Relaxed structures: CaCuP

Films of CaCuP with (11-20) faces were cut to different thicknesses. Each has the bulk's composition, and bare surfaces. Indices refer to the conventional cell of the ordered crystal (P63/mmc). The in-plane lattice was held at the bulk's, and all atoms relaxed.

CaCuP (P63/mmc), relaxed in revPBE+D3(BJ) (CP2K):
{"group": "P6_3/mmc", "cell": {"a": 3.986, "c": 7.61}, "sites": [["Ca", "2a", 0, 0, 0], ["Cu", "2d", "1/3", "2/3", 0.75], ["P", "2c", "1/3", "2/3", 0.25]]}

The (11-20) surface of CaCuP (P63/mmc), 6.1 Å film, relaxed in PBE (Quantum ESPRESSO):
18
Lattice="7.9193 0 0 0 6.9899 0 0 0 17.041" pbc="T T F"
P 5.94 1.385 6.401
P 1.98 5.605 6.401
Ca 0 3.495 6.566
Ca 3.96 3.495 6.566
Cu 1.98 0.83 6.753
Cu 5.94 6.159 6.753
Ca 0 0 8.521
Ca 3.96 0 8.521
Cu 5.94 2.277 8.521
P 1.98 2.364 8.521
P 5.94 4.626 8.521
Cu 1.98 4.712 8.521
Cu 1.98 0.83 10.288
Cu 5.94 6.159 10.288
Ca 0 3.495 10.475
Ca 3.96 3.495 10.475
P 5.94 1.385 10.64
P 1.98 5.605 10.64

The (11-20) surface of CaCuP (P63/mmc), 6.1 Å film, relaxed in revPBE+D3(BJ) (CP2K):
18
Lattice="7.6098 0 0 0 6.9036 0 0 0 17.041" pbc="T T F"
P 5.707 1.325 6.391
P 1.902 5.579 6.391
Ca 0 3.452 6.518
Ca 3.805 3.452 6.518
Cu 1.902 0.897 6.708
Cu 5.707 6.007 6.708
Ca 0 0 8.521
Ca 3.805 0 8.521
Cu 5.707 2.205 8.521
P 1.902 2.375 8.521
P 5.707 4.529 8.521
Cu 1.902 4.698 8.521
Cu 1.902 0.897 10.333
Cu 5.707 6.007 10.333
Ca 0 3.452 10.523
Ca 3.805 3.452 10.523
P 5.707 1.325 10.65
P 1.902 5.579 10.65

The (11-20) surface of CaCuP (P63/mmc), 8.1 Å film, relaxed in PBE (Quantum ESPRESSO):
24
Lattice="7.9193 0 0 0 6.9899 0 0 0 19.0616" pbc="T T F"
P 5.94 1.359 6.507
P 1.98 5.631 6.507
Ca 0 3.495 6.581
Ca 3.96 3.495 6.581
Cu 1.98 0.861 6.709
Cu 5.94 6.129 6.709
Ca 0 0 8.529
Ca 3.96 0 8.529
P 1.98 2.337 8.452
P 5.94 4.652 8.452
Cu 5.94 2.324 8.591
Cu 1.98 4.666 8.591
Cu 1.98 1.171 10.471
Ca 0 3.495 10.532
Ca 3.96 3.495 10.532
Cu 5.94 5.819 10.471
P 5.94 1.157 10.61
P 1.98 5.832 10.61
Cu 5.94 2.634 12.353
Cu 1.98 4.356 12.353
Ca 0 0 12.48
Ca 3.96 0 12.48
P 1.98 2.136 12.554
P 5.94 4.854 12.554
